MgMnO3 (Cmcm)

MgMnO3 was modelled from MgVO3 (Cmc21) by replacing V by Mn.

r2SCAN: meta-GGA DFT (VASP), gave the structure
HSE06: hybrid DFT (VASP), at the r2SCAN geometry

Computing times, on virtual CPUs of a shared AMD EPYC server
Method | k-points | One run
r2SCAN (VASP) | 7×7×6 | 4.7 min on 8 CPUs
HSE06 (VASP) | 6×6×6 | 63 min on 16 CPUs
One run is the wall time to compute the 10-atom cell from scratch, at fixed geometry with those k-points, plus any analysis of its bands, orbitals and charges, which differs between methods. HSE06 (VASP) takes its exact exchange from every second k-point along each axis.

The formation energy's elemental references include antiferromagnetic fcc Mn. Bulk MgMnO3 was computed with parallel spins. At its relaxed geometry under PBEsol, one antiparallel start ends about 30 meV per magnetic atom lower, so the moment, gap and stability given are not the ground state's.

The crystal is orthorhombic (Cmcm). Its primitive cell in JSON:
{"lattice_angstrom": [[2.6448, -4.8637, 0.0], [2.6448, 4.8637, 0.0], [0.0, 0.0, 5.2502]], "species": ["O", "O", "O", "O", "O", "O", "Mg", "Mg", "Mn", "Mn"], "fractional": [[0.7209, 0.2791, 0.5128], [0.2791, 0.7209, 0.0128], [0.7419, 0.7419, 0.2628], [0.2581, 0.2581, 0.7628], [0.2581, 0.2581, 0.2628], [0.7419, 0.7419, 0.7628], [0.9146, 0.0854, 0.5128], [0.0854, 0.9146, 0.0128], [0.5481, 0.4519, 0.5128], [0.4519, 0.5481, 0.0128]]}

Property | r2SCAN | HSE06
Band gap (eV) | 1.17 | 2.77
Formation energy (eV/atom) | −2.234 | n/a
Spin moment per atom (μB) | 0.60 | 0.60
Volume per atom (Å³) | 13.51 | n/a

In r2SCAN the valence edge is mainly Mn d and O p; the conduction edge is mainly Mn d. PBEsol in the program VASP disagrees on the band gap, giving 0.09 eV. PBEsol+DMFT in the program w2dynamics has no result, as its self-consistent loop didn't settle.

A sample of this composition has been made, with a cell that fits R-3 (Haraguchi et al., 2019).

At 0 K, the machine-learned potential SevenNet-0 finds it unstable, with imaginary vibration at the zone centre (down to 75i cm⁻¹).